Crystal record: Ca3YCr4O12 (Pm)

The starting structure is that of Ca3YTi4O12 (Pm), with Ti replaced by Cr.

Method
VASP relaxed the atoms and the lattice in PBE+U, with PBE PAW potentials (O, Ca_pv, Cr_pv, Y_sv), a 520 eV cutoff, Gaussian smearing of 0.05 eV, U = 3.7 eV on Cr d and 4×3×4 k-points along the computed cell's own vectors. r2SCAN was run once at that geometry, with no U, from the same starting spins. Its potential for Cr has the 3p shell in the core. The spins are collinear and spin–orbit coupling is left out, so no moment has an orbital part. An atom's moment is the part within a sphere round it, so the atoms' moments needn't add up to the cell's. In a test, such moments on V to Ni lay typically 0.2 to 0.4 μB from measured ordered moments. In a test, a search of spin orders like the one below ended with antiparallel spins for three in four known antiferromagnets, and with parallel ones for seven in eight ferromagnets.

Computing times, on virtual CPUs of a shared Intel Xeon server
Method | k-points | Work | Runs | Total CPU time
PBE+U (VASP) | 4×3×4 | 1 cell of 20 atoms, relaxed | 10 | 8.7 h
r2SCAN (VASP) | 4×3×4 | 1 cell of 20 atoms, fixed geometry | 1 | 46 min
A total includes any relaxation, mostly from another method's geometry, and further runs for band edges, spin states, other properties or references, whose cells and meshes can differ.

In a metal, r2SCAN tends to overstate moments. The PBE+U formation energy is against the pure elements, each relaxed by the same method but with no U on Cr. It includes the fitted corrections of Wang et al. (2021) that the Materials Project uses: −0.687 eV for each O and −1.999 eV for each Cr. In a test on known compounds, such values lay typically 0.05 eV per atom from measured enthalpies, and over 0.18 in one case of ten. It doesn't show whether the crystal is stable against other compounds.

Results
Property | Method and value
Net spin moment of the 20-atom cell | PBE+U gives 9.00 μB, r2SCAN gives 9.00 μB
Formation energy | PBE+U gives −2.772 eV/atom
Volume | PBE+U gives 11.03 Å³ per atom

In PBE+U the state given has parallel spins, and no gap or one of under 0.1 eV. Its spins started with sizes of 4 μB on Cr. The crystal was first relaxed from a start with parallel spins, and two other patterns of signs were then tried at that geometry. The first state is the one given. The nearest other had antiparallel spins that cancel, and lay 41 meV per atom of Cr above it. An order that wasn't tried may lie lower. The relaxation kept the symmetry of the atoms and their starting spins. Any distortions of under 0.02 Å were then averaged out.

Structure
The crystal is monoclinic (Pm). Its 20-atom cell in extended XYZ format, in Å:
20
Lattice="5.3246 0 -0.0302 0 7.5487 0 -0.0496 0 5.4908" pbc="T T T"
O 3.18 3.774 0.124
O 4.855 3.774 2.854
O 2.166 0 5.33
O 0.42 0 2.616
O 4.201 5.956 4.366
O 3.691 1.558 1.589
O 1.065 2.259 1.087
O 1.528 5.284 3.918
O 1.065 5.29 1.087
O 1.528 2.265 3.918
O 4.201 1.593 4.366
O 3.691 5.99 1.589
Ca 2.566 3.774 2.453
Ca 5.272 0 0.224
Ca 2.714 0 3.023
Cr 5.294 1.871 2.696
Cr 2.679 5.673 -0.003
Cr 5.294 5.678 2.696
Cr 2.679 1.876 -0.003
Y 0.032 3.774 5.155

Spin moments in μB, in the same order of atoms:
PBE+U: −0.04 −0.08 −0.06 −0.13 −0.02 −0.07 −0.03 −0.05 −0.03 −0.05 −0.02 −0.07 0.01 0.00 0.01 2.57 2.18 2.57 2.18 0.01
r2SCAN: −0.03 −0.04 −0.06 −0.08 0.00 −0.06 −0.01 −0.02 −0.01 −0.02 0.00 −0.06 0.01 0.01 0.01 2.39 2.19 2.39 2.19 0.01